Relaxed structures: NaBi2

The amount of K in NaBi2 was varied, by putting it in place of one Na atom in cells of 48, 24 and 12 atoms. In each cell the atoms and the lattice relaxed.

NaBi2 (Fd-3m), relaxed in PBEsol+D3(BJ) (GPAW) (doubtful: the k-mesh, or the interpolation on it, may be too coarse):
{"group": "Fd-3m", "origin": 2, "cell": {"a": 9.145}, "sites": [["Bi", "16c", 0, 0, 0], ["Na", "8b", 0.125, 0.125, 0.625]]}

K substituting for Na in NaBi2 (Fd-3m), 6.25% K, relaxed in r2SCAN (VASP) (doubtful: the k-mesh, or the interpolation on it, may be too coarse):
{"group": "F-43m", "cell": {"a": 18.679}, "sites": [["Bi", "16e", 0.1874, 0.1874, 0.6874], ["Bi", "16e", 0.1875, 0.1875, 0.1875], ["Bi", "48h", 0.0624, 0.0624, 0.6873], ["Bi", "48h", 0.0631, 0.0631, 0.1887], ["K", "4a", 0, 0, 0], ["Na", "4b", 0, 0, 0.5], ["Na", "16e", 0.124, 0.124, 0.376], ["Na", "16e", 0.1288, 0.1288, 0.8712], ["Na", "24g", 0.0042, 0.25, 0.25]]}

K substituting for Na in NaBi2 (Fd-3m), 6.25% K, relaxed in PBEsol (VASP) (doubtful: the k-mesh, or the interpolation on it, may be too coarse):
{"group": "F-43m", "cell": {"a": 18.524}, "sites": [["Bi", "16e", 0.1874, 0.1874, 0.6874], ["Bi", "16e", 0.1875, 0.1875, 0.1875], ["Bi", "48h", 0.0624, 0.0624, 0.6873], ["Bi", "48h", 0.063, 0.063, 0.1886], ["K", "4a", 0, 0, 0], ["Na", "4b", 0, 0, 0.5], ["Na", "16e", 0.1249, 0.1249, 0.3751], ["Na", "16e", 0.1273, 0.1273, 0.8727], ["Na", "24g", 0.0014, 0.25, 0.25]]}

K substituting for Na in NaBi2 (Fd-3m), 12.5% K, relaxed in r2SCAN (VASP) (doubtful: the k-mesh, or the interpolation on it, may be too coarse):
{"group": "P-43m", "cell": {"a": 9.349}, "sites": [["Bi", "4e", 0.3749, 0.3749, 0.3749], ["Bi", "12i", 0.1258, 0.1258, 0.3771], ["K", "1a", 0, 0, 0], ["Na", "3c", 0, 0.5, 0.5], ["Na", "4e", 0.2598, 0.2598, 0.7402]]}

K substituting for Na in NaBi2 (Fd-3m), 12.5% K, relaxed in PBEsol (VASP) (doubtful: the k-mesh, or the interpolation on it, may be too coarse):
{"group": "P-43m", "cell": {"a": 9.27}, "sites": [["Bi", "4e", 0.375, 0.375, 0.375], ["Bi", "12i", 0.1257, 0.1257, 0.3768], ["K", "1a", 0, 0, 0], ["Na", "3c", 0, 0.5, 0.5], ["Na", "4e", 0.2545, 0.2545, 0.7455]]}

K substituting for Na in NaBi2 (Fd-3m), 25% K, relaxed in r2SCAN (VASP) (doubtful: a reported test of magnetic order or of stability may not show what is said of it):
{"group": "P-4m2", "cell": {"a": 6.365, "c": 10.258}, "sites": [["Bi", "4j", 0, 0.2531, 0.6243], ["Bi", "4k", 0.2568, 0.5, 0.8718], ["K", "1a", 0, 0, 0], ["Na", "1c", 0.5, 0.5, 0.5], ["Na", "2g", 0, 0.5, 0.2711]]}

K substituting for Na in NaBi2 (Fd-3m), 25% K, relaxed in PBEsol (VASP) (doubtful: a reported test of magnetic order or of stability may not show what is said of it):
{"group": "P-4m2", "cell": {"a": 6.329, "c": 10.082}, "sites": [["Bi", "4j", 0, 0.2521, 0.6244], ["Bi", "4k", 0.2545, 0.5, 0.8727], ["K", "1a", 0, 0, 0], ["Na", "1c", 0.5, 0.5, 0.5], ["Na", "2g", 0, 0.5, 0.265]]}

K substituting for Na in NaBi2 (Fd-3m), 25% K, relaxed in PBEsol+D3(BJ) (GPAW) (doubtful: a reported test of magnetic order or of stability may not show what is said of it):
{"group": "P-4m2", "cell": {"a": 6.235, "c": 9.878}, "sites": [["Bi", "4j", 0, 0.2515, 0.6244], ["Bi", "4k", 0.2534, 0.5, 0.8731], ["K", "1a", 0, 0, 0], ["Na", "1c", 0.5, 0.5, 0.5], ["Na", "2g", 0, 0.5, 0.2623]]}
